Mn3HgOF6 (P63mc)

The starting structure is that of Hg4OF6 (P63mc), with the Hg on one of its sites replaced by Mn.

Method
VASP relaxed the atoms and the lattice in PBE+U, with PBE PAW potentials (O, F, Mn_pv, Hg), a 520 eV cutoff, Gaussian smearing of 0.05 eV, U = 3.9 eV on Mn d and 4×4×4 k-points along the computed cell's own vectors. r2SCAN was run once at that geometry, with no U, from the same starting spins. The spins are collinear and spin–orbit coupling is left out, so no moment has an orbital part. An atom's moment is the part within a sphere round it, so the atoms' moments needn't add up to the cell's. In a test, such moments on V to Ni lay typically 0.2 to 0.4 μB from measured ordered moments. In a test, a search of spin orders like the one below ended with antiparallel spins for three in four known antiferromagnets, and with parallel ones for seven in eight ferromagnets.

Computing times, on virtual CPUs of a shared server
Method | k-points | Work | Runs | Total CPU time
PBE+U (VASP) | 4×4×4 | 1 cell of 22 atoms, relaxed | 6 | 4.2 h
r2SCAN (VASP) | 4×4×4 | 1 cell of 22 atoms, fixed geometry | 1 | 2.9 h
A total includes any relaxation, mostly from another method's geometry, and further runs for band edges, spin states, other properties or references, whose cells and meshes can differ.

The PBE+U formation energy is against the pure elements, each relaxed by the same method but with no U on Mn. It includes the fitted corrections of Wang et al. (2021) that the Materials Project uses: −0.687 eV for each O, −0.462 eV for each F and −1.668 eV for each Mn. In a test on known compounds, such values lay typically 0.05 eV per atom from measured enthalpies, and over 0.18 in one case of ten. It doesn't show whether the crystal is stable against other compounds.

Structure
The crystal is hexagonal (P63mc). Its 22-atom cell in fractional coordinates:
a, b, c = 7.522, 7.522, 5.8 Å; α, β, γ = 90°, 90°, 120°
O 0.3333 0.6667 0.6171
O 0.6667 0.3333 0.1171
F 0.4603 0.5397 0.2583
F 0.5397 0.4603 0.7583
F 0.5397 0.0795 0.7583
F 0.0795 0.5397 0.2583
F 0.8762 0.1238 0.372
F 0.7523 0.8762 0.872
F 0.9205 0.4603 0.7583
F 0.4603 0.9205 0.2583
F 0.1238 0.8762 0.872
F 0.2477 0.1238 0.372
F 0.8762 0.7523 0.372
F 0.1238 0.2477 0.872
Mn 0.8185 0.1815 0.9971
Mn 0.6369 0.8185 0.4971
Mn 0.1815 0.3631 0.4971
Mn 0.8185 0.6369 0.9971
Mn 0.3631 0.1815 0.9971
Mn 0.1815 0.8185 0.4971
Hg 0.6667 0.3333 0.4715
Hg 0.3333 0.6667 0.9715

Spin moments in μB, in the same order of atoms:
PBE+U: 0.01 −0.01 0.02 −0.02 0.00 0.00 0.04 0.01 0.00 0.00 −0.04 −0.01 −0.01 0.01 4.66 4.67 4.67 −4.67 −4.67 −4.66 −0.01 0.01
r2SCAN: 0.02 −0.02 0.03 −0.03 0.00 0.00 0.06 0.02 0.00 0.00 −0.06 −0.02 −0.02 0.02 4.60 4.61 4.61 −4.61 −4.61 −4.60 −0.01 0.01

Results
Net spin moment of the 22-atom cell: PBE+U gives 0.00 μB, r2SCAN gives 0.00 μB
Formation energy: PBE+U gives −2.413 eV/atom
Volume: PBE+U gives 12.92 Å³ per atom

In PBE+U the state given has antiparallel spins that cancel, and a gap at the computed k-points. Its spins started with sizes of 5 μB on Mn. The crystal was first relaxed from a start with parallel spins, and two other patterns of signs were then tried at that geometry. The lower lay 11 meV per atom of Mn below the first state, so it was relaxed in its turn and is the one given. The first had parallel spins, with a net moment of 30.00 μB for this cell. An order that wasn't tried may lie lower. The relaxation kept the symmetry of the atoms and their starting spins. Any distortions of under 0.02 Å were then averaged out.